TaNb2ZrS8 (P-6m2)

This crystal was built from TaNb2MoS8 (P-6m2; itself made from MoS2 by substitution) by replacing Mo by Zr.

Method
r2SCAN+D3(BJ): meta-GGA DFT (VASP), gave the structure
rev-vdW-DF2: plane-wave DFT (VASP), relaxed for itself
LDA: plane-wave DFT (GPAW), at the r2SCAN+D3(BJ) geometry

Computing times, on virtual CPUs of a shared Intel Xeon server
Method | k-points | One run
r2SCAN+D3(BJ) (VASP) | 10×10×1 | not given
r2SCAN+D3(BJ) (GPAW) | 10×10×1 | 3.2 min on 4 CPUs
rev-vdW-DF2 (VASP) | 10×10×1 | not given
LDA (GPAW) | 10×10×1 | 3.4 min on 2 CPUs
MS1 (VASP) | 10×10×1 | not given
One run is the wall time to compute the 12-atom cell from scratch, at fixed geometry with those k-points, plus any analysis of its bands, orbitals and charges, which differs between methods.

The formation energy's elemental references include the S8 molecule. The density of states is a broadened average over interpolated bands, and can be 20% or more from the value at the Fermi level itself.

Structure
data_TaNb2ZrS8
_symmetry_space_group_name_H-M 'P-6m2'
_symmetry_Int_Tables_number 187
_cell_length_a 3.383
_cell_length_b 3.383
_cell_length_c 24.504
_cell_angle_alpha 90
_cell_angle_beta 90
_cell_angle_gamma 120
loop_
_atom_site_label
_atom_site_fract_x
_atom_site_fract_y
_atom_site_fract_z
S1 0.6667 0.3333 0.1892
S2 0.3333 0.6667 0.0657
S3 0.6667 0.3333 0.3144
S4 0.3333 0.6667 0.4374
Nb1 0.3333 0.6667 0.2518
Zr1 0.6667 0.3333 0
Ta1 0.6667 0.3333 0.5

Properties
Property | Method and value
Formation energy (eV/atom) | r2SCAN+D3(BJ) gives −1.335, rev-vdW-DF2 gives −1.260
Volume per atom (Å³) | r2SCAN+D3(BJ) gives 20.24, rev-vdW-DF2 gives 20.02
Density of states within 0.4 eV of E_F (states/eV per atom) | r2SCAN+D3(BJ) gives 0.53, rev-vdW-DF2 gives 0.58, LDA gives 0.59

It has no band gap in r2SCAN+D3(BJ), and the states at the Fermi level are mainly Nb d and Ta d. The tight-binding model GFN1-xTB disagrees on the density of states within 0.4 eV of E_F, giving 0.86 states/eV per atom.